Relaxed structures: SrZn2Ge2

Biaxial strain was applied to SrZn2Ge2 in the (001) plane. Positive strain is tensile. Indices refer to the conventional cell of the ordered crystal (I4/mmm). The atoms and the rest of the lattice relaxed, so that the only stress is the imposed one.

SrZn2Ge2 (I4/mmm), -2% biaxial strain in the (001) plane, relaxed in r2SCAN (VASP):
{"group": "I4/mmm", "cell": {"a": 4.298, "c": 10.719}, "sites": [["Ge", "4e", 0, 0, 0.3806], ["Sr", "2a", 0, 0, 0], ["Zn", "4d", 0, 0.5, 0.25]]}

SrZn2Ge2 (I4/mmm), -2% biaxial strain in the (001) plane, relaxed in PBE (VASP):
{"group": "I4/mmm", "cell": {"a": 4.347, "c": 10.915}, "sites": [["Ge", "4e", 0, 0, 0.3812], ["Sr", "2a", 0, 0, 0], ["Zn", "4d", 0, 0.5, 0.25]]}

SrZn2Ge2 (I4/mmm), -1% biaxial strain in the (001) plane, relaxed in r2SCAN (VASP):
{"group": "I4/mmm", "cell": {"a": 4.342, "c": 10.633}, "sites": [["Ge", "4e", 0, 0, 0.3801], ["Sr", "2a", 0, 0, 0], ["Zn", "4d", 0, 0.5, 0.25]]}

SrZn2Ge2 (I4/mmm), -1% biaxial strain in the (001) plane, relaxed in PBE (VASP):
{"group": "I4/mmm", "cell": {"a": 4.391, "c": 10.795}, "sites": [["Ge", "4e", 0, 0, 0.3805], ["Sr", "2a", 0, 0, 0], ["Zn", "4d", 0, 0.5, 0.25]]}

SrZn2Ge2 (I4/mmm), +1% biaxial strain in the (001) plane, relaxed in r2SCAN (VASP):
{"group": "I4/mmm", "cell": {"a": 4.43, "c": 10.457}, "sites": [["Ge", "4e", 0, 0, 0.379], ["Sr", "2a", 0, 0, 0], ["Zn", "4d", 0, 0.5, 0.25]]}

SrZn2Ge2 (I4/mmm), +1% biaxial strain in the (001) plane, relaxed in PBE (VASP):
{"group": "I4/mmm", "cell": {"a": 4.48, "c": 10.605}, "sites": [["Ge", "4e", 0, 0, 0.379], ["Sr", "2a", 0, 0, 0], ["Zn", "4d", 0, 0.5, 0.25]]}

SrZn2Ge2 (I4/mmm), +2% biaxial strain in the (001) plane, relaxed in r2SCAN (VASP):
{"group": "I4/mmm", "cell": {"a": 4.474, "c": 10.38}, "sites": [["Ge", "4e", 0, 0, 0.3783], ["Sr", "2a", 0, 0, 0], ["Zn", "4d", 0, 0.5, 0.25]]}

SrZn2Ge2 (I4/mmm), +2% biaxial strain in the (001) plane, relaxed in PBE (VASP):
{"group": "I4/mmm", "cell": {"a": 4.524, "c": 10.515}, "sites": [["Ge", "4e", 0, 0, 0.3782], ["Sr", "2a", 0, 0, 0], ["Zn", "4d", 0, 0.5, 0.25]]}

SrZn2Ge2 (I4/mmm), +2% biaxial strain in the (001) plane, other dimensions held, relaxed in r2SCAN (VASP):
{"group": "I4/mmm", "cell": {"a": 4.474, "c": 10.547}, "sites": [["Ge", "4e", 0, 0, 0.3787], ["Sr", "2a", 0, 0, 0], ["Zn", "4d", 0, 0.5, 0.25]]}

SrZn2Ge2 (I4/mmm), +2% biaxial strain in the (001) plane, other dimensions held, relaxed in PBE (VASP):
{"group": "I4/mmm", "cell": {"a": 4.524, "c": 10.695}, "sites": [["Ge", "4e", 0, 0, 0.3788], ["Sr", "2a", 0, 0, 0], ["Zn", "4d", 0, 0.5, 0.25]]}
